Relaxed structures: Au2Ag8In

Films of Au2Ag8In were cut with (001), (100) or (110) faces. Each has the bulk's composition, and bare surfaces. Indices refer to the conventional cell of the ordered crystal (C2/m). The in-plane lattice was held at the bulk's, and all atoms relaxed.

Au2Ag8In (C2/m), relaxed in PBEsol:
{"group": "C2/m", "cell": {"a": 14.698, "b": 4.102, "c": 6.46, "beta": 105.17}, "sites": [["Ag", "4i", 0.0467, 0.5, 0.7252], ["Ag", "4i", 0.0914, 0, 0.4571], ["Ag", "4i", 0.1377, 0.5, 0.1852], ["Ag", "4i", 0.1831, 0, 0.9102], ["Au", "4i", 0.2269, 0.5, 0.6366], ["In", "2a", 0, 0, 0]]}

The (001) surface of Au2Ag8In (C2/m), 12.5 Å film, relaxed in r2SCAN:
22
Lattice="4.1371 0 0 -2.0685 7.4512 0 0 0 24.9687" pbc="T T F"
Ag 2.069 5.128 6.612
Au 2.069 2.298 7.183
Ag 0 6.924 7.527
Ag 0 3.999 8.134
Ag 0 1.134 8.699
In 2.069 5.785 9.332
Ag 2.069 2.87 9.944
Ag 2.069 0.038 10.51
Ag 0 4.568 11.056
Au 0 1.714 11.603
Ag 2.069 6.285 12.208
Ag 2.069 3.405 12.761
Au 2.069 0.525 13.365
Ag 0 5.123 13.913
Ag 0 2.202 14.458
Ag 2.069 6.82 15.025
In 2.069 3.905 15.637
Ag 2.069 1.105 16.27
Ag 0 5.691 16.835
Ag 0 2.766 17.442
Au 2.069 7.392 17.786
Ag 2.069 4.562 18.357

The (001) surface of Au2Ag8In (C2/m), 12.5 Å film, relaxed in PBEsol:
22
Lattice="4.1019 0 0 -2.0509 7.3485 0 0 0 24.9687" pbc="T T F"
Ag 2.051 5.077 6.681
Au 2.051 2.286 7.24
Ag 0 6.844 7.593
Ag 0 3.956 8.191
Ag 0 1.133 8.743
In 2.051 5.707 9.374
Ag 2.051 2.831 9.973
Ag 2.051 0.037 10.526
Ag 0 4.504 11.074
Au 0 1.685 11.617
Ag 2.051 6.199 12.209
Ag 2.051 3.358 12.76
Au 2.051 0.523 13.351
Ag 0 5.053 13.895
Ag 0 2.172 14.443
Ag 2.051 6.726 14.996
In 2.051 3.85 15.595
Ag 2.051 1.075 16.226
Ag 0 5.6 16.777
Ag 0 2.713 17.375
Au 2.051 7.27 17.729
Ag 2.051 4.48 18.288

The (100) surface of Au2Ag8In (C2/m), 14.2 Å film, relaxed in r2SCAN:
22
Lattice="4.1371 0 0 0 6.5403 0 0 0 26.515" pbc="T T F"
Au 0 5.275 6.601
Ag 2.069 0.624 7.064
Ag 0 2.601 7.583
Ag 2.069 4.508 8.316
Ag 0 0.024 9.042
In 2.069 1.978 9.629
Ag 0 3.95 10.334
Ag 2.069 5.869 10.955
Ag 0 1.295 11.642
Ag 2.069 3.269 12.292
Au 0 5.223 12.934
Au 2.069 0.65 13.581
Ag 0 2.604 14.223
Ag 2.069 4.578 14.873
Ag 0 0.004 15.56
Ag 2.069 1.923 16.181
In 0 3.896 16.886
Ag 2.069 5.849 17.473
Ag 0 1.365 18.199
Ag 2.069 3.272 18.932
Ag 0 5.249 19.451
Au 2.069 0.598 19.914

The (100) surface of Au2Ag8In (C2/m), 14.2 Å film, relaxed in PBEsol:
22
Lattice="4.1019 0 0 0 6.46 0 0 0 26.515" pbc="T T F"
Au 0 5.228 6.683
Ag 2.051 0.631 7.146
Ag 0 2.586 7.663
Ag 2.051 4.472 8.376
Ag 0 0.037 9.098
In 2.051 1.969 9.679
Ag 0 3.913 10.367
Ag 2.051 5.806 10.986
Ag 0 1.289 11.663
Ag 2.051 3.232 12.304
Au 0 5.166 12.938
Au 2.051 0.635 13.577
Ag 0 2.569 14.211
Ag 2.051 4.512 14.852
Ag 0 6.455 15.529
Ag 2.051 1.888 16.148
In 0 3.832 16.836
Ag 2.051 5.764 17.417
Ag 0 1.329 18.139
Ag 2.051 3.215 18.852
Ag 0 5.17 19.369
Au 2.051 0.573 19.832

The (110) surface of Au2Ag8In (C2/m), 7.9 Å film, relaxed in r2SCAN:
22
Lattice="6.5403 0.01 0 -1.9464 7.4841 0 0 0 20.5003" pbc="T T F"
Ag -0.026 7.286 6.634
Ag 3.871 6.159 6.962
Au 1.328 4.932 7.331
Ag 5.257 3.778 7.595
Ag 2.63 2.435 7.874
In -0.045 1.281 7.979
Ag 1.975 7.46 8.599
Ag -0.656 6.133 9.056
Au 3.273 4.837 9.394
Ag 0.671 3.555 9.789
Ag 4.583 2.371 10.046
Ag 1.963 1.103 10.454
Ag 3.928 7.403 10.712
Au 1.326 6.121 11.106
Ag 5.256 4.825 11.444
Ag 2.625 3.498 11.901
In 0.05 2.183 12.521
Ag 3.915 1.038 12.626
Ag -0.658 7.18 12.905
Au 3.272 6.026 13.17
Ag 0.728 4.799 13.538
Ag 4.625 3.672 13.866

The (110) surface of Au2Ag8In (C2/m), 7.9 Å film, relaxed in PBEsol:
22
Lattice="6.46 0.0052 0 -1.9278 7.3818 0 0 0 20.5003" pbc="T T F"
Ag -0.022 7.182 6.66
Ag 3.822 6.061 6.982
Au 1.305 4.839 7.353
Ag 5.185 3.707 7.615
Ag 2.604 2.388 7.894
In -0.039 1.252 8.028
Ag 1.948 7.34 8.616
Ag -0.649 6.041 9.06
Au 3.227 4.77 9.398
Ag 0.657 3.51 9.789
Ag 4.519 2.335 10.053
Ag 1.943 1.086 10.448
Ag 3.878 7.293 10.712
Au 1.308 6.033 11.102
Ag 5.184 4.762 11.441
Ag 2.587 3.463 11.884
In 0.042 2.164 12.473
Ag 3.859 1.033 12.606
Ag -0.65 7.095 12.885
Au 3.23 5.964 13.148
Ag 0.713 4.742 13.518
Ag 4.557 3.621 13.84
